Computed properties of LaZrGe (P4/nmm)

The starting structure is a calculated one from the Alexandria database (agm002339211).

Method
The geometry is from r2SCAN (our DFT code, 500 eV cutoff) under symmetry constraints. Values from the hybrid HSE06 (our DFT code) follow a separate relaxation.

Computing times, on virtual CPUs of a shared Intel Xeon server
Method | k-points | One run
r2SCAN (our DFT code) | 9×9×5 | 74 s on 1 CPU
r2SCAN+SOC (our DFT code) | 9×9×5 | 2.5 min on 2 CPUs
OFR2 (VASP) | 9×9×5 | not given
HSE06 (our DFT code) | 7×7×4 | 72 s on 4 CPUs
One run is the wall time to compute the 6-atom cell from scratch, at fixed geometry with those k-points, plus any analysis of its bands, orbitals and charges, which differs between methods.

The plasma energy is the unscreened one, from the bands' slopes on the Fermi surface, which was sampled on a fine grid of its own, and not on the k-mesh. It is not the plasmon's energy, which is shifted by transitions between bands. Among metals that have been measured, Drude fits to optical data mostly come within 10% of such values for simple and noble metals. They are up to about 40% lower for transition metals and their compounds, and lower still for strongly correlated ones. The mean over directions is a root mean square, and can be far from the value in any one direction: here the values in the basal plane and along c differ by a factor of up to 2.0. The product ρλ of resistivity and mean free path follows from the Fermi surface alone, which was sampled on a fine grid of its own, and not on the k-mesh. It assumes one mean free path λ for all electrons, and gives neither ρ nor λ by itself. The smaller it is, the less resistivity a thin film's or wire's surfaces add. As a guide to real films it is rough: among metals that have been measured, fits to resistivity against thickness match it for some, and are larger for most, at times tenfold. The mean over directions is a harmonic one, and can be far from the value in any one direction: here the values in the basal plane and along c differ by a factor of up to 3.6. HSE06 tends to make a metal's bands too wide and its moments too large, so a GGA is often nearer to measurement.

Structure
The crystal is tetragonal (P4/nmm). Its primitive cell in fractional coordinates:
a, b, c = 4.312, 4.312, 8.303 Å; α, β, γ = 90°, 90°, 90°
Ge 0.5 0 0.7643
Ge 0 0.5 0.2357
Zr 0 0 0
Zr 0.5 0.5 0
La 0.5 0 0.3503
La 0 0.5 0.6497

Properties
Method | Formation energy (eV/atom) | Volume per atom (Å³) | Drude plasma energy (mean over directions), in eV | Resistivity times mean free path, ρλ (mean over directions), in 10⁻¹⁶ Ω m²
r2SCAN | −0.732 | 25.73 | 2.57 | 18.4
HSE06 | −0.737 | 26.02 | n/a | n/a

It has no band gap in r2SCAN, and the states at the Fermi level are mainly Zr d and La d. It has none in HSE06 either.

Stability
At 0 K, PBEsol in our DFT code finds an imaginary vibration in a supercell of 108 atoms, which may only come from too few k-points, though HSE06 finds no imaginary vibration at the zone centre.